Relaxed structures: AuTlBr4

The amount of Ga in AuTlBr4 was varied, by putting it in place of one Tl atom in cells of 48 and 30 atoms. In each cell the atoms and the lattice relaxed.

Ga substituting for Tl in AuTlBr4 (C2/m), 12.5% Ga, relaxed in r2SCAN+rVV10:
{"group": "C2/m", "cell": {"a": 21.73, "b": 12.879, "c": 13.058, "beta": 122.3}, "sites": [["Au", "2b", 0, 0.5, 0], ["Au", "2c", 0, 0, 0.5], ["Au", "4i", 0.1235, 0, 0.8794], ["Au", "4i", 0.1246, 0.5, 0.3746], ["Au", "4i", 0.2475, 0, 0.2478], ["Br", "8j", 0.0308, 0.1344, 0.8225], ["Br", "8j", 0.0319, 0.3645, 0.3119], ["Br", "8j", 0.0926, 0.1357, 0.5638], ["Br", "8j", 0.0929, 0.3649, 0.0627], ["Br", "8j", 0.1538, 0.1341, 0.1835], ["Br", "8j", 0.1594, 0.3649, 0.6883], ["Br", "8j", 0.2156, 0.1354, 0.9364], ["Br", "8j", 0.2175, 0.3648, 0.4373], ["Ga", "2a", 0, 0, 0], ["Tl", "2d", 0, 0.5, 0.5], ["Tl", "4i", 0.1246, 0, 0.3746], ["Tl", "4i", 0.126, 0.5, 0.8754], ["Tl", "4i", 0.2495, 0, 0.7503]]}

Ga substituting for Tl in AuTlBr4 (C2/m), 12.5% Ga, relaxed in rVV10:
{"group": "C2/m", "cell": {"a": 22.007, "b": 12.828, "c": 13.24, "beta": 122.62}, "sites": [["Au", "2b", 0, 0.5, 0], ["Au", "2c", 0, 0, 0.5], ["Au", "4i", 0.1236, 0, 0.8789], ["Au", "4i", 0.1244, 0.5, 0.3746], ["Au", "4i", 0.2475, 0, 0.2479], ["Br", "8j", 0.03, 0.1379, 0.8227], ["Br", "8j", 0.0308, 0.3608, 0.3121], ["Br", "8j", 0.0934, 0.1393, 0.5619], ["Br", "8j", 0.094, 0.3615, 0.0624], ["Br", "8j", 0.1527, 0.1375, 0.1838], ["Br", "8j", 0.1584, 0.3614, 0.6888], ["Br", "8j", 0.2165, 0.139, 0.9351], ["Br", "8j", 0.2183, 0.3612, 0.4369], ["Ga", "2a", 0, 0, 0], ["Tl", "2d", 0, 0.5, 0.5], ["Tl", "4i", 0.1247, 0, 0.3747], ["Tl", "4i", 0.1262, 0.5, 0.8756], ["Tl", "4i", 0.2494, 0, 0.7496]]}

Ga substituting for Tl in AuTlBr4 (C2/m), 20% Ga, relaxed in r2SCAN+rVV10:
{"group": "C2/m", "cell": {"a": 15.687, "b": 12.893, "c": 9.875, "beta": 105.54}, "sites": [["Au", "2b", 0, 0.5, 0], ["Au", "4i", 0.0995, 0, 0.3927], ["Au", "4i", 0.2027, 0.5, 0.8019], ["Br", "8j", 0.0046, 0.1345, 0.7244], ["Br", "8j", 0.0967, 0.3646, 0.6926], ["Br", "8j", 0.1056, 0.365, 0.111], ["Br", "8j", 0.1904, 0.134, 0.0878], ["Br", "8j", 0.2032, 0.1354, 0.5089], ["Ga", "2a", 0, 0, 0], ["Tl", "4i", 0.1001, 0.5, 0.401], ["Tl", "4i", 0.1988, 0, 0.799]]}

Ga substituting for Tl in AuTlBr4 (C2/m), 20% Ga, relaxed in rVV10:
{"group": "C2/m", "cell": {"a": 15.814, "b": 12.839, "c": 10.026, "beta": 105.51}, "sites": [["Au", "2b", 0, 0.5, 0], ["Au", "4i", 0.0994, 0, 0.3933], ["Au", "4i", 0.2024, 0.5, 0.8019], ["Br", "8j", 0.0053, 0.1381, 0.7268], ["Br", "8j", 0.0956, 0.3609, 0.6898], ["Br", "8j", 0.1066, 0.3615, 0.1134], ["Br", "8j", 0.1897, 0.1374, 0.0851], ["Br", "8j", 0.2037, 0.1391, 0.5122], ["Ga", "2a", 0, 0, 0], ["Tl", "4i", 0.1002, 0.5, 0.4012], ["Tl", "4i", 0.1988, 0, 0.7989]]}
